Relaxed structures: CoAl3Cu2

In CoAl3Cu2 at 1.5 GPa, every Co atom was replaced by Ru, Rh or Ir. Each began in the structure of CoAl3Cu2, and the atoms and the lattice relaxed at 1.5 GPa within its symmetry.

RuAl3Cu2 (P4mm), at 1.5 GPa, relaxed in PBE (Quantum ESPRESSO):
{"group": "P4mm", "cell": {"a": 2.79, "c": 10.865}, "sites": [["Al", "1a", 0, 0, 0.3302], ["Al", "1b", 0.5, 0.5, 0.1351], ["Al", "1b", 0.5, 0.5, 0.529], ["Cu", "1a", 0, 0, 0.9835], ["Cu", "1b", 0.5, 0.5, 0.8394], ["Ru", "1a", 0, 0, 0.6828]]}

RhAl3Cu2 (P4mm), at 1.5 GPa, relaxed in PBE (Quantum ESPRESSO):
{"group": "P4mm", "cell": {"a": 2.831, "c": 10.632}, "sites": [["Al", "1a", 0, 0, 0.332], ["Al", "1b", 0.5, 0.5, 0.1331], ["Al", "1b", 0.5, 0.5, 0.5357], ["Cu", "1a", 0, 0, 0.9808], ["Cu", "1b", 0.5, 0.5, 0.8391], ["Rh", "1a", 0, 0, 0.6792]]}

IrAl3Cu2 (P4mm), at 1.5 GPa, relaxed in PBE (Quantum ESPRESSO):
{"group": "P4mm", "cell": {"a": 2.833, "c": 10.685}, "sites": [["Al", "1a", 0, 0, 0.3308], ["Al", "1b", 0.5, 0.5, 0.1332], ["Al", "1b", 0.5, 0.5, 0.5333], ["Cu", "1a", 0, 0, 0.982], ["Cu", "1b", 0.5, 0.5, 0.8406], ["Ir", "1a", 0, 0, 0.68]]}
